Relaxed structures: PtSe2

Hydrostatic pressure was applied to PtSe2. The atoms and the lattice relaxed at each pressure.

PtSe2 (P-3m1), at 1.5 GPa, relaxed in PBE+D3(BJ) (GPAW):
{"group": "P-3m1", "cell": {"a": 3.762, "c": 4.726}, "sites": [["Pt", "1a", 0, 0, 0], ["Se", "2d", "1/3", "2/3", 0.2705]]}
